Crystal record: Ti3Co4Rh (R-3m)

This crystal was built from Ti3Co4Cu (R-3m) by replacing Cu by Rh.

r2SCAN: meta-GGA DFT (our DFT code), gave the structure
PBEsol: plane-wave DFT (our DFT code), relaxed for itself
PET-OMat-S: machine-learned potential, relaxed for itself
rMS-RPBEl: meta-GGA DFT (VASP), relaxed for itself

Computing times, on virtual CPUs of a shared AMD EPYC server
Method | k-points | One run
r2SCAN (our DFT code) | 10×10×10 | 73 s on 1 CPU
PBEsol (our DFT code) | 10×10×10 | 46 s on 1 CPU
r2SCAN (our DFT code, second run) | 10×10×10 | 80 s on 2 CPUs
rMS-RPBEl (VASP) | 10×10×10 | not given
PET-OMat-S | n/a | under 1 s on 1 CPU
One run is the wall time to compute the 8-atom cell from scratch, at fixed geometry with those k-points, plus any analysis of its bands, orbitals and charges, which differs between methods.

The properties listed below are for a state with no moment on Co. rMS-RPBEl is a regularised meta-GGA “made simple”, meant for molecules on metals. The density of states is a broadened average over interpolated bands, and can be 20% or more from the value at the Fermi level itself.

Trigonal, R-3m (No. 166, hexagonal axes), with a = 4.104 Å, c = 20.504 Å
Ti 3a (0, 0, 0), 6c (0, 0, 0.2362)
Co 6c (0, 0, 0.1098), 6c (0, 0, 0.3729)
Rh 3b (0, 0, 1/2)

Property | r2SCAN | PBEsol | PET-OMat-S | rMS-RPBEl
Formation energy (eV/atom) | −0.289 | −0.412 | −0.386 | −0.377
Volume per atom (Å³) | 12.46 | 12.27 | 12.79 | 12.59
Bulk modulus (GPa) | 211 | 214 | 181 | n/a
Density of states at E_F (states/eV per atom) | 0.70 | 0.72 | n/a | 0.75
Shear modulus (GPa) | 62 | 60 | 50 | n/a
Debye temperature from elasticity (K) | 401 | 394 | 362 | n/a
Highest phonon at Γ (cm⁻¹) | n/a | 337 | 313 | n/a

It has no band gap in r2SCAN.

At 0 K, PBEsol finds no imaginary vibration at the zone centre.